Triclinic Zn7HgSe2Te4S2 from first principles

This crystal was modelled from Zn4SeTe3 (Cm; itself made from ZnTe by substitution) by replacing 33.3% of the Te by S in an ordered pattern, then replacing 12.5% of the Zn by Hg in an ordered pattern.

How was it computed?
The geometry is from PBEsol (VASP, 450 eV cutoff). Single-point runs followed with the hybrid HSE06 (VASP). Values from the machine-learned potential SevenNet-l3i5+D3(BJ) follow a separate relaxation.

Computing times, on virtual CPUs of a shared Intel Xeon server
Method | k-points | One run
PBEsol (VASP) | 4×4×3 | 3.6 min on 4 CPUs
r2SCAN (VASP) | 4×4×3 | 9.1 min on 8 CPUs
OFR2 (VASP) | 4×4×3 | 2.8 min on 8 CPUs
HSE06 (VASP) | 2×2×2 | 5.2 min on 16 CPUs
SevenNet-l3i5+D3(BJ) | n/a | under 1 s on 1 CPU
One run is the wall time to compute the 16-atom cell from scratch, at fixed geometry with those k-points, plus any analysis of its bands, orbitals and charges, which differs between methods.

Spin-orbit coupling is left out of the properties listed below, though the crystal holds Hg and Te. The formation energy's elemental references include the S8 molecule.

Where are the atoms?
The crystal is triclinic (P1). Its primitive cell in extended XYZ format, in Å:
16
Lattice="3.5564 2.0659 6.7809 -3.5648 -2.0727 6.7793 7.1261 -4.1469 0.0058" pbc="T T T"
Hg 2.34 -4.128 6.755
Zn 2.216 -0.013 6.719
Zn 4.627 -4.178 10.381
Zn 1.056 -2.045 3.529
Zn 6.084 -2.067 6.782
Zn -1.024 -2.094 6.766
Zn 4.825 -4.18 3.246
Zn 1.268 -2.042 10.115
Se 5.921 -2.065 2.631
Se 2.363 -0.017 9.221
S 8.261 -2.182 5.96
S 1.132 -1.972 5.901
Te 5.863 -2.087 9.397
Te 2.346 0.008 2.585
Te 4.913 -4.16 5.832
Te 4.754 -0.005 5.928

What does the calculation predict?
Property | Method and value
Band gap (eV) | PBEsol gives 0.56, HSE06 gives 1.56
Formation energy (eV/atom) | PBEsol gives −0.471, SevenNet-l3i5+D3(BJ) gives −0.481
Volume per atom (Å³) | PBEsol gives 25.01, SevenNet-l3i5+D3(BJ) gives 25.42
Harmonic-mean electron mass (m_e) | PBEsol gives 0.082

In PBEsol the gap is direct in this ordered cell.